SrAl2O4 (P21/m)

This crystal was modelled from CaAl2O4 (P21/m) by replacing Ca by Sr.

We optimised the atoms and lattice with plane-wave r2SCAN in our DFT code, keeping the symmetry. For comparison we relaxed it with the hybrid HSE06 (our DFT code), PBEsol (our DFT code) and the machine-learned potential SevenNet-0.

Computing times, on virtual CPUs of a shared AMD EPYC server
Method | k-points | One run
r2SCAN (our DFT code) | 5×7×4 | 56 s on 1 CPU
PBEsol (our DFT code) | 5×7×4 | 35 s on 1 CPU
MS1 (VASP) | 5×7×4 | not given
r2SCAN+rVV10 (our DFT code) | 5×7×4 | 25 s on 1 CPU
HSE06 (our DFT code) | 3×4×2 | 43 s on 1 CPU
SevenNet-0 | n/a | under 1 s on 1 CPU
One run is the wall time to compute the 14-atom cell from scratch, at fixed geometry with those k-points, plus any analysis of its bands, orbitals and charges, which differs between methods. Semilocal runs correct the energies, forces and stresses of HSE06 (our DFT code) for a coarse k-mesh, and a single run's time leaves them out.

The HSE06 k-mesh is coarse, which can put its gap about 0.05 eV off.

Property | r2SCAN | HSE06 | PBEsol | SevenNet-0
Band gap (eV) | 5.23 | 6.43 | 4.72 | n/a
Formation energy (eV/atom) | −3.272 | −3.105 | −3.077 | −3.023
Volume per atom (Å³) | 11.10 | 11.05 | 11.06 | 11.45
Mean static permittivity | 9.7 | n/a | 10.3 | n/a
Bulk modulus (GPa) | n/a | 156 | 152 | 137
Harmonic-mean electron mass (m_e) | 1.192 | n/a | n/a | n/a
Mean electronic permittivity | 3.12 | n/a | 3.35 | n/a

In r2SCAN the gap is indirect; the valence edge is mainly O p; the conduction edge is mainly Sr d. Local-orbital vdW-DF in the program SIESTA disagrees on the harmonic-mean electron mass, giving 0.415 m_e.

At 0 K, r2SCAN finds no imaginary vibration at the zone centre.

{"space_group": "P21/m (No. 11)", "abc_angstrom": [5.623, 3.833, 7.346], "angles": [90, 101.11, 90], "sites": [["O", "2e", 0.9536, 0.25, 0.2889], ["O", "2e", 0.1426, 0.75, 0.0691], ["O", "2e", 0.4409, 0.25, 0.2918], ["O", "2e", 0.641, 0.75, 0.0685], ["Al", "2e", 0.6524, 0.25, 0.1224], ["Al", "2e", 0.1545, 0.25, 0.1054], ["Sr", "2e", 0.2302, 0.75, 0.4253]]}

Sr has 7 O at 2.50 to 2.57 Å; Al has 6 O at 1.88 to 1.98 Å.